Relaxed structures from a DFT study of B on Ga's site in ZnInGaO4 (R3m); ordered model, neutral

They can include metastable forms, forms that only their symmetry keeps from distorting, and reference structures, such as a clean host or a free molecule. Many lattices were held, and may come from another functional.

A supercell with the defect (1 B, 8 Ga, 9 In, 36 O and 9 Zn atoms), relaxed in r2SCAN:
63
Lattice="-4.9757 -8.6182 0 -9.9514 0 0 3.3171 -3.8303 -8.603" pbc="T T T"
Zn -6.605 -9.56 -8.586
Zn -0.027 -9.561 -8.587
Zn -3.317 -3.863 -8.587
Zn -6.632 -3.831 -8.54
O -8.305 -10.541 -8.075
O 1.643 -4.798 -8.054
O -4.914 -10.537 -8.012
O -1.696 -10.507 -7.99
O -6.605 -7.608 -8.011
O -0.024 -7.624 -8.015
O -4.97 -4.837 -7.99
O -1.638 -4.829 -8.015
O -6.634 -9.579 -6.183
Ga -8.285 -10.532 -6.101
Ga -4.943 -10.454 -6.083
O -9.951 -9.574 -6.076
O -3.314 -9.141 -6.109
Ga -10.049 -7.664 -6.078
Ga -6.547 -7.677 -6.084
O -4.594 -6.923 -6.111
O -2.028 -6.92 -6.13
O -8.303 -6.719 -6.053
Ga -1.707 -4.875 -6.079
O -6.625 -3.828 -6.139
O -3.312 -3.835 -6.077
O -0.016 -3.836 -6.053
Ga -11.645 -10.467 -6.041
Ga -4.933 -4.855 -6.041
Ga -8.287 -4.787 -6.048
B -3.311 -7.66 -5.644
O -6.577 -7.681 -4.175
O -3.297 -7.652 -4.155
O -3.268 -1.889 -4.164
O 0.013 -1.86 -4.174
O -10.023 -7.621 -4.144
O -1.658 -4.874 -4.145
O -8.249 -4.765 -4.085
O -5.004 -4.835 -4.123
O -6.687 -1.921 -4.122
In -9.95 -9.574 -3.125
In -8.292 -6.708 -3.125
In -9.953 -3.831 -3.123
In -3.312 -3.834 -3.126
In -13.276 -9.573 -3.035
In -6.625 -9.573 -3.02
In -4.974 -6.715 -3.036
In -11.601 -6.7 -2.937
In -6.653 -3.844 -2.733
O -4.864 -2.811 -2.071
O -11.605 -8.635 -1.967
O -8.31 -8.604 -2.015
O -4.958 -8.61 -1.952
O -6.646 -5.898 -2.018
O -9.927 -5.734 -1.962
O -3.327 -5.736 -1.968
O -1.653 -2.899 -2.015
O -8.429 -2.81 -2.017
O -6.621 -3.826 -0.283
Zn -8.287 -8.617 -0.017
Zn -6.626 -5.711 -0.011
Zn -8.255 -2.887 -0.008
Zn -4.988 -2.882 -0.046
Zn -1.654 -2.869 -0.017

A supercell with the defect (1 B, 24 Ga, 25 In, 100 O and 25 Zn atoms), relaxed in r2SCAN:
175
Lattice="-8.2929 -4.7879 8.603 0 9.5758 8.603 -8.2929 4.7879 -8.603" pbc="T T T"
Zn -8.292 4.788 -8.577
O -8.292 4.789 -6.147
Ga -9.945 3.834 -6.047
Ga -6.638 3.834 -6.047
Ga -8.292 6.698 -6.047
O -9.924 3.846 -4.103
O -6.66 3.846 -4.103
O -8.292 6.673 -4.103
In -9.953 1.902 -3.108
In -6.63 1.902 -3.108
In -11.623 4.793 -3.108
In -4.961 4.793 -3.108
In -9.961 7.671 -3.108
In -6.622 7.671 -3.108
In -13.267 1.916 -3.028
In -3.316 1.916 -3.028
In -8.292 10.534 -3.028
In -8.292 4.788 -2.758
O -8.292 2.716 -2.052
O -10.086 5.825 -2.052
O -6.497 5.825 -2.052
O -11.602 2.877 -1.988
O -4.981 2.877 -1.988
O -8.292 8.611 -1.988
O -8.291 4.789 -0.312
Zn -8.292 2.905 -0.061
Zn -9.924 5.73 -0.062
Zn -6.659 5.731 -0.062
Zn -13.265 0.002 -0.003
Zn -9.938 0.032 -0.018
Zn -6.646 0.032 -0.018
Zn -3.319 0.002 -0.002
Zn -11.573 2.894 -0.014
Zn -5.01 2.894 -0.014
Zn -13.235 5.741 -0.018
Zn -3.349 5.741 -0.018
Zn -11.588 8.593 -0.018
Zn -8.291 8.578 -0.014
Zn -4.995 8.593 -0.018
O -13.241 1.931 0.547
O -3.342 1.931 0.547
O -8.291 10.503 0.547
O -9.893 1.946 0.586
O -6.69 1.946 0.586
O -11.554 4.823 0.587
O -5.029 4.823 0.587
O -9.953 7.597 0.586
O -6.63 7.597 0.587
Ga -11.585 -0.933 2.522
Ga -8.292 -0.922 2.53
Ga -4.998 -0.933 2.522
O -13.261 0.006 2.521
O -3.322 0.006 2.52
O -9.931 0.071 2.525
O -6.653 0.071 2.525
Ga -13.245 1.929 2.509
Ga -3.338 1.929 2.509
Ga -9.89 2.035 2.531
Ga -6.693 2.035 2.531
O -14.918 2.876 2.521
O -11.581 2.89 2.493
O -5.003 2.89 2.493
O -1.665 2.876 2.521
O -8.292 3.316 2.495
Ga -14.894 4.797 2.522
Ga -11.476 4.781 2.531
Ga -5.108 4.782 2.531
Ga -1.69 4.797 2.522
O -9.567 5.524 2.495
O -7.017 5.524 2.496
O -13.197 5.728 2.525
O -3.386 5.728 2.525
Ga -9.877 7.549 2.531
Ga -6.706 7.549 2.531
Ga -13.237 7.644 2.53
Ga -3.346 7.644 2.53
O -11.558 8.567 2.525
O -8.291 8.586 2.493
O -5.025 8.567 2.525
Ga -11.6 10.502 2.522
Ga -8.291 10.508 2.509
Ga -4.983 10.502 2.522
O -9.948 11.484 2.52
O -6.634 11.484 2.521
B -8.292 4.789 2.98
O -13.208 1.95 4.443
O -3.375 1.95 4.443
O -8.292 10.466 4.443
O -11.585 -0.963 4.473
O -8.292 -0.958 4.488
O -4.998 -0.963 4.473
O -9.888 1.961 4.468
O -6.696 1.961 4.468
O -14.919 4.812 4.473
O -11.539 4.82 4.468
O -8.292 4.788 4.46
O -5.045 4.82 4.468
O -1.664 4.812 4.473
O -9.943 7.584 4.468
O -6.641 7.584 4.468
O -13.269 7.662 4.488
O -3.315 7.662 4.488
O -11.626 10.516 4.473
O -4.957 10.516 4.473
In -9.941 0.006 5.547
In -6.642 0.006 5.547
In -13.259 5.751 5.547
In -3.325 5.751 5.547
In -11.609 8.608 5.547
In -8.292 8.603 5.55
In -4.974 8.609 5.547
In -8.292 -2.874 5.57
In -11.595 2.881 5.55
In -8.292 2.87 5.627
In -4.988 2.881 5.55
In -9.953 5.748 5.627
In -6.63 5.748 5.627
In -14.927 8.62 5.57
In -1.656 8.62 5.571
O -9.95 -1.91 6.625
O -6.634 -1.91 6.625
O -8.292 0.947 6.64
O -11.585 0.964 6.603
O -4.999 0.964 6.603
O -13.25 3.849 6.603
O -9.944 3.835 6.643
O -6.64 3.835 6.643
O -3.333 3.849 6.603
O -14.922 6.702 6.625
O -11.619 6.71 6.64
O -8.292 6.696 6.643
O -4.964 6.71 6.64
O -1.661 6.702 6.625
O -13.264 9.574 6.625
O -9.957 9.553 6.603
O -6.626 9.553 6.603
O -3.319 9.574 6.625
Zn -9.952 -1.912 8.601
Zn -6.631 -1.913 8.6
Zn -8.292 0.946 8.621
Zn -9.96 3.825 8.632
Zn -6.623 3.825 8.632
Zn -14.925 6.701 8.601
Zn -11.619 6.71 8.621
Zn -8.292 6.715 8.632
Zn -4.964 6.71 8.621
Zn -1.658 6.701 8.601
O -8.292 -2.855 9.168
O -9.978 0.01 9.162
O -6.605 0.01 9.162
O -11.624 2.865 9.158
O -8.292 2.871 9.162
O -4.96 2.865 9.157
O -13.273 5.717 9.162
O -9.952 5.747 9.162
O -6.631 5.747 9.162
O -3.31 5.717 9.162
O -14.911 8.61 9.168
O -11.587 8.638 9.162
O -8.292 8.636 9.157
O -4.996 8.639 9.162
O -1.673 8.61 9.168
O -8.292 0.949 11.098
Ga -8.292 2.868 11.14
O -9.965 3.823 11.109
O -6.618 3.823 11.109
Ga -9.955 5.749 11.14
Ga -6.628 5.749 11.139
O -11.617 6.708 11.098
O -8.292 6.721 11.109
O -4.966 6.709 11.098
O -8.292 2.874 13.091
O -9.949 5.746 13.091
O -6.634 5.746 13.091
O -8.292 4.789 15.242

A supercell with the defect (1 B, 8 Ga, 9 In, 36 O and 9 Zn atoms), relaxed in HSE06:
63
Lattice="-4.9688 -8.6062 0 -9.9376 0 0 3.3125 -3.825 -8.6122" pbc="T T T"
Zn -6.596 -9.544 -8.604
Zn -0.023 -9.546 -8.605
Zn -3.31 -3.852 -8.605
Zn -6.621 -3.822 -8.559
O -8.29 -10.522 -8.076
O 1.646 -4.786 -8.059
O -4.91 -10.516 -8.008
O -1.69 -10.49 -7.99
O -6.594 -7.599 -8.008
O -0.025 -7.613 -8.014
O -4.962 -4.824 -7.99
O -1.637 -4.82 -8.015
O -6.627 -9.565 -6.174
Ga -8.272 -10.514 -6.102
Ga -4.94 -10.436 -6.084
O -9.932 -9.558 -6.079
O -3.308 -9.124 -6.104
Ga -10.031 -7.655 -6.082
Ga -6.538 -7.668 -6.084
O -4.585 -6.911 -6.106
O -2.023 -6.907 -6.123
O -8.29 -6.702 -6.059
Ga -1.706 -4.861 -6.082
O -6.616 -3.821 -6.133
O -3.305 -3.823 -6.079
O -0.01 -3.83 -6.059
Ga -11.621 -10.449 -6.043
Ga -8.272 -4.777 -6.049
Ga -4.922 -4.84 -6.043
B -3.305 -7.646 -5.646
O -6.57 -7.667 -4.179
O -10.001 -7.61 -4.15
O -3.292 -7.639 -4.159
O -1.653 -4.857 -4.15
O -3.265 -1.885 -4.163
O 0.013 -1.858 -4.179
O -8.24 -4.758 -4.084
O -4.988 -4.826 -4.129
O -6.672 -1.908 -4.128
In -13.255 -9.556 -3.051
In -9.935 -9.557 -3.13
In -8.278 -6.695 -3.129
In -4.965 -6.702 -3.051
In -9.937 -3.822 -3.129
In -3.306 -3.826 -3.13
In -6.615 -9.557 -3.032
In -11.582 -6.687 -2.959
In -6.644 -3.836 -2.742
O -4.863 -2.807 -2.087
O -11.588 -8.615 -1.986
O -8.295 -8.589 -2.028
O -4.949 -8.595 -1.974
O -6.631 -5.883 -2.037
O -9.916 -5.725 -1.979
O -3.317 -5.728 -1.986
O -1.648 -2.89 -2.027
O -8.411 -2.801 -2.036
O -6.615 -3.819 -0.294
Zn -4.983 -2.876 -0.051
Zn -8.272 -8.603 -0.017
Zn -6.615 -5.703 -0.017
Zn -8.247 -2.876 -0.017
Zn -1.65 -2.861 -0.017

A supercell with the defect (1 B, 8 Ga, 9 In, 36 O and 9 Zn atoms), relaxed in PBEsol:
63
Lattice="-4.9748 -8.6167 0 -9.9497 0 0 3.3166 -3.8296 -8.5971" pbc="T T T"
Zn -6.602 -9.555 -8.581
Zn -0.025 -9.555 -8.582
Zn -3.314 -3.858 -8.582
Zn -6.628 -3.826 -8.532
O -8.302 -10.536 -8.073
O 1.644 -4.794 -8.054
O -4.912 -10.532 -8.008
O -1.694 -10.5 -7.988
O -6.603 -7.603 -8.007
O -0.024 -7.619 -8.013
O -4.966 -4.832 -7.988
O -1.637 -4.826 -8.013
O -6.632 -9.575 -6.183
Ga -8.282 -10.527 -6.097
Ga -4.941 -10.448 -6.078
O -9.946 -9.569 -6.074
O -3.312 -9.131 -6.115
Ga -10.046 -7.659 -6.075
Ga -6.543 -7.673 -6.078
O -4.588 -6.922 -6.117
O -2.031 -6.919 -6.137
O -8.3 -6.714 -6.05
Ga -1.705 -4.871 -6.075
O -6.622 -3.825 -6.144
O -3.309 -3.831 -6.074
O -0.013 -3.833 -6.05
Ga -11.641 -10.461 -6.037
Ga -4.929 -4.852 -6.037
Ga -8.283 -4.784 -6.044
B -3.308 -7.655 -5.647
O -4.96 -10.473 -4.17
O -6.574 -7.676 -4.17
O -3.295 -7.647 -4.152
O -3.266 -1.886 -4.159
O -10.02 -7.615 -4.142
O -1.656 -4.871 -4.142
O -8.243 -4.759 -4.079
O -5.003 -4.83 -4.119
O -6.684 -1.919 -4.119
In -9.947 -9.569 -3.124
In -8.289 -6.703 -3.123
In -9.949 -3.827 -3.123
In -3.31 -3.831 -3.124
In -13.271 -9.566 -3.034
In -6.622 -9.568 -3.014
In -4.97 -6.71 -3.033
In -11.598 -6.696 -2.935
In -6.651 -3.84 -2.728
O -4.862 -2.807 -2.067
O -11.6 -8.631 -1.967
O -8.308 -8.598 -2.013
O -6.642 -5.896 -2.015
O -9.924 -5.73 -1.961
O -3.324 -5.73 -1.967
O -1.651 -2.896 -2.013
O -8.427 -2.805 -2.014
O -4.955 -8.605 -1.949
O -6.621 -3.822 -0.297
Zn -8.283 -8.614 -0.017
Zn -6.625 -5.707 -0.009
Zn -8.255 -2.883 -0.008
Zn -4.989 -2.88 -0.044
Zn -1.652 -2.865 -0.016
